Relaxed structures: Al3B5C

Biaxial strain was applied to Al3B5C in the (001) plane. Positive strain is tensile. Indices refer to the conventional cell of the ordered crystal (Amm2). On the hexagonal axes of the simpler crystal in which B and C aren't told apart, (001) is of the type {10-10}. The atoms and the rest of the lattice relaxed, so that the only stress is the imposed one.

Al3B5C (Amm2), -3% biaxial strain in the (001) plane, relaxed in PBE (GPAW):
{"group": "Amm2", "cell": {"a": 3.398, "b": 2.842, "c": 15.379}, "sites": [["Al", "2a", 0, 0, 0.3343], ["Al", "2a", 0, 0, 0.6706], ["Al", "2a", 0, 0, 0.9957], ["B", "2b", 0.5, 0, 0.1075], ["B", "2b", 0.5, 0, 0.2196], ["B", "2b", 0.5, 0, 0.4486], ["B", "2b", 0.5, 0, 0.7782], ["B", "2b", 0.5, 0, 0.8911], ["C", "2b", 0.5, 0, 0.5545]]}

Al3B5C (Amm2), -1.5% biaxial strain in the (001) plane, relaxed in PBE (GPAW):
{"group": "Amm2", "cell": {"a": 3.451, "b": 2.886, "c": 15.323}, "sites": [["Al", "2a", 0, 0, 0.005], ["Al", "2a", 0, 0, 0.3295], ["Al", "2a", 0, 0, 0.666], ["B", "2b", 0.5, 0, 0.1086], ["B", "2b", 0.5, 0, 0.2219], ["B", "2b", 0.5, 0, 0.5513], ["B", "2b", 0.5, 0, 0.7801], ["B", "2b", 0.5, 0, 0.8925], ["C", "2b", 0.5, 0, 0.4451]]}

Al3B5C (Amm2), +1.5% biaxial strain in the (001) plane, relaxed in PBE (GPAW):
{"group": "Amm2", "cell": {"a": 3.556, "b": 2.974, "c": 15.204}, "sites": [["Al", "2a", 0, 0, 0.3333], ["Al", "2a", 0, 0, 0.6698], ["Al", "2a", 0, 0, 0.9937], ["B", "2b", 0.5, 0, 0.1078], ["B", "2b", 0.5, 0, 0.2206], ["B", "2b", 0.5, 0, 0.4491], ["B", "2b", 0.5, 0, 0.778], ["B", "2b", 0.5, 0, 0.8922], ["C", "2b", 0.5, 0, 0.5556]]}

Al3B5C (Amm2), +3% biaxial strain in the (001) plane, relaxed in PBE (GPAW):
{"group": "Amm2", "cell": {"a": 3.608, "b": 3.018, "c": 15.137}, "sites": [["Al", "2a", 0, 0, 0.3327], ["Al", "2a", 0, 0, 0.6689], ["Al", "2a", 0, 0, 0.9931], ["B", "2b", 0.5, 0, 0.108], ["B", "2b", 0.5, 0, 0.2211], ["B", "2b", 0.5, 0, 0.4494], ["B", "2b", 0.5, 0, 0.7781], ["B", "2b", 0.5, 0, 0.8926], ["C", "2b", 0.5, 0, 0.5561]]}

Al3B5C (Amm2), +3% biaxial strain in the (001) plane, other dimensions held, relaxed in PBE (GPAW):
{"group": "Amm2", "cell": {"a": 3.608, "b": 3.018, "c": 15.263}, "sites": [["Al", "2a", 0, 0, 0.3328], ["Al", "2a", 0, 0, 0.6693], ["Al", "2a", 0, 0, 0.9929], ["B", "2b", 0.5, 0, 0.1079], ["B", "2b", 0.5, 0, 0.2209], ["B", "2b", 0.5, 0, 0.4495], ["B", "2b", 0.5, 0, 0.7782], ["B", "2b", 0.5, 0, 0.8926], ["C", "2b", 0.5, 0, 0.5559]]}
